Relaxed structures: Zr3AlC2

The amount of Ge in Zr3AlC2 was varied, by putting it in place of one C atom in cells of 48 and 12 atoms. In each cell the atoms and the lattice relaxed.

Ge substituting for C in Zr3AlC2 (P63/mmc), 6.25% Ge, relaxed in r2SCAN (our DFT code):
{"group": "P3m1", "cell": {"a": 6.732, "c": 19.978}, "sites": [["Al", "1b", "1/3", "2/3", 0.2483], ["Al", "1b", "1/3", "2/3", 0.7563], ["Al", "3d", 0.3197, 0.1599, 0.2489], ["Al", "3d", 0.3644, 0.1822, 0.7515], ["C", "1a", 0, 0, 0.9291], ["C", "1c", "2/3", "1/3", 0.0717], ["C", "1c", "2/3", "1/3", 0.4248], ["C", "3d", 0.0014, 0.5007, 0.9304], ["C", "3d", 0.0016, 0.5008, 0.5703], ["C", "3d", 0.1669, 0.3339, 0.0711], ["C", "3d", 0.1678, 0.3357, 0.4267], ["Ge", "1a", 0, 0, 0.5732], ["Zr", "1a", 0, 0, 0.1292], ["Zr", "1a", 0, 0, 0.3695], ["Zr", "1b", "1/3", "2/3", 0.0005], ["Zr", "1b", "1/3", "2/3", 0.499], ["Zr", "1c", "2/3", "1/3", 0.6271], ["Zr", "1c", "2/3", "1/3", 0.8735], ["Zr", "3d", 0.0003, 0.5002, 0.1304], ["Zr", "3d", 0.0037, 0.5019, 0.3663], ["Zr", "3d", 0.1666, 0.3333, 0.8706], ["Zr", "3d", 0.1811, 0.3622, 0.6367], ["Zr", "3d", 0.3329, 0.1665, 0.0008], ["Zr", "3d", 0.3486, 0.1743, 0.4955]]}

Ge substituting for C in Zr3AlC2 (P63/mmc), 6.25% Ge, relaxed in PBEsol (our DFT code):
{"group": "P3m1", "cell": {"a": 6.675, "c": 19.839}, "sites": [["Al", "1b", "1/3", "2/3", 0.2482], ["Al", "1b", "1/3", "2/3", 0.7567], ["Al", "3d", 0.3261, 0.163, 0.2489], ["Al", "3d", 0.3551, 0.1775, 0.7514], ["C", "1a", 0, 0, 0.9297], ["C", "1c", "2/3", "1/3", 0.0712], ["C", "1c", "2/3", "1/3", 0.4249], ["C", "3d", 0.001, 0.5005, 0.9305], ["C", "3d", 0.0012, 0.5006, 0.57], ["C", "3d", 0.1668, 0.3337, 0.071], ["C", "3d", 0.1676, 0.3353, 0.427], ["Ge", "1a", 0, 0, 0.5731], ["Zr", "1a", 0, 0, 0.1293], ["Zr", "1a", 0, 0, 0.3695], ["Zr", "1b", "1/3", "2/3", 0.0006], ["Zr", "1b", "1/3", "2/3", 0.4989], ["Zr", "1c", "2/3", "1/3", 0.6274], ["Zr", "1c", "2/3", "1/3", 0.873], ["Zr", "3d", 0.0001, 0.5001, 0.1299], ["Zr", "3d", 0.0037, 0.5018, 0.3668], ["Zr", "3d", 0.1664, 0.3329, 0.8712], ["Zr", "3d", 0.1817, 0.3633, 0.6363], ["Zr", "3d", 0.3331, 0.1665, 0.0008], ["Zr", "3d", 0.349, 0.1745, 0.4954]]}

Ge substituting for C in Zr3AlC2 (P63/mmc), 6.25% Ge, relaxed in HSE06 (our DFT code):
{"group": "P3m1", "cell": {"a": 6.706, "c": 19.93}, "sites": [["Al", "1b", "1/3", "2/3", 0.2483], ["Al", "1b", "1/3", "2/3", 0.7562], ["Al", "3d", 0.3258, 0.1629, 0.2489], ["Al", "3d", 0.3564, 0.1782, 0.7514], ["C", "1a", 0, 0, 0.9295], ["C", "1c", "2/3", "1/3", 0.0713], ["C", "1c", "2/3", "1/3", 0.4251], ["C", "3d", 0.001, 0.5005, 0.9304], ["C", "3d", 0.0013, 0.5006, 0.5703], ["C", "3d", 0.1668, 0.3337, 0.0711], ["C", "3d", 0.1677, 0.3354, 0.4268], ["Ge", "1a", 0, 0, 0.5726], ["Zr", "1a", 0, 0, 0.1291], ["Zr", "1a", 0, 0, 0.3697], ["Zr", "1b", "1/3", "2/3", 0.0006], ["Zr", "1b", "1/3", "2/3", 0.4989], ["Zr", "1c", "2/3", "1/3", 0.6273], ["Zr", "1c", "2/3", "1/3", 0.8733], ["Zr", "3d", 0.0002, 0.5001, 0.1298], ["Zr", "3d", 0.0038, 0.5019, 0.367], ["Zr", "3d", 0.1666, 0.3331, 0.8713], ["Zr", "3d", 0.1811, 0.3621, 0.6359], ["Zr", "3d", 0.333, 0.1665, 0.0008], ["Zr", "3d", 0.3491, 0.1746, 0.4955]]}

Ge substituting for C in Zr3AlC2 (P63/mmc), 25% Ge, relaxed in r2SCAN (our DFT code):
12
Lattice="3.3189 0 0 -1.6594 2.8742 0 0 0 21.4941" pbc="T T T"
Zr 0 0 0.126
C 1.659 0.958 1.547
Zr 0 1.916 2.733
Al 0 0 5.126
Zr 0 1.916 7.477
C 1.659 0.958 8.761
Zr 0 0 10.021
Ge 0 1.916 12.207
Zr 1.659 0.958 14.372
Al 0 0 16.632
Zr 1.659 0.958 19.009
C 0 1.916 20.207

Ge substituting for C in Zr3AlC2 (P63/mmc), 25% Ge, relaxed in PBEsol (our DFT code):
12
Lattice="3.2868 0 0 -1.6434 2.8465 0 0 0 21.3953" pbc="T T T"
Zr 0 0 0.128
C 1.643 0.949 1.534
Zr 0 1.898 2.712
Al 0 0 5.096
Zr 0 1.898 7.443
C 1.643 0.949 8.709
Zr 0 0 9.969
Ge 0 1.898 12.151
Zr 1.643 0.949 14.311
Al 0 0 16.565
Zr 1.643 0.949 18.935
C 0 1.898 20.121

Ge substituting for C in Zr3AlC2 (P63/mmc), 25% Ge, relaxed in LDA (GPAW):
12
Lattice="3.2613 0 0 -1.6306 2.8243 0 0 0 21.2043" pbc="T T T"
Zr 0 0 0.124
C 1.631 0.941 1.521
Zr 0 1.883 2.688
Al 0 0 5.052
Zr 0 1.883 7.381
C 1.631 0.941 8.636
Zr 0 0 9.887
Ge 0 1.883 12.045
Zr 1.631 0.941 14.18
Al 0 0 16.412
Zr 1.631 0.941 18.761
C 0 1.883 19.936

Ge substituting for C in Zr3AlC2 (P63/mmc), 25% Ge, relaxed in HSE06 (our DFT code):
12
Lattice="3.3017 0 0 -1.6508 2.8594 0 0 0 21.5218" pbc="T T T"
Zr 0 0 0.134
C 1.651 0.953 1.55
Zr 0 1.906 2.726
Al 0 0 5.125
Zr 0 1.906 7.481
C 1.651 0.953 8.754
Zr 0 0 10.003
Ge 0 1.906 12.216
Zr 1.651 0.953 14.402
Al 0 0 16.67
Zr 1.651 0.953 19.06
C 0 1.906 20.249
